Relaxed structures: BaTeO3

In BaTeO3, every Ba atom was replaced by Ca, Sr or Pb. Each began in the structure of BaTeO3, and the atoms and the lattice relaxed within its symmetry.

SrTeO3 (P21/m), unstable to distortion according to a learned potential, relaxed in PBEsol (GPAW) (doubtful):
{"group": "P2_1/m", "cell": {"a": 4.252, "b": 5.757, "c": 6.827, "beta": 105.47}, "sites": [["O", "2e", 0.3846, 0.75, 0.8925], ["O", "4f", 0.1791, 0.0079, 0.3315], ["Sr", "2e", 0.3308, 0.25, 0.6718], ["Te", "2e", 0.0781, 0.25, 0.1412]]}

SrTeO3 (P21/m), held on the lattice of BaTeO3, relaxed in PBEsol (GPAW) (doubtful):
{"group": "P2_1/m", "cell": {"a": 4.548, "b": 5.94, "c": 7.037, "beta": 106.13}, "sites": [["O", "2e", 0.3483, 0.75, 0.9056], ["O", "4f", 0.1798, 0.0126, 0.3334], ["Sr", "2e", 0.3484, 0.25, 0.6721], ["Te", "2e", 0.0802, 0.25, 0.148]]}
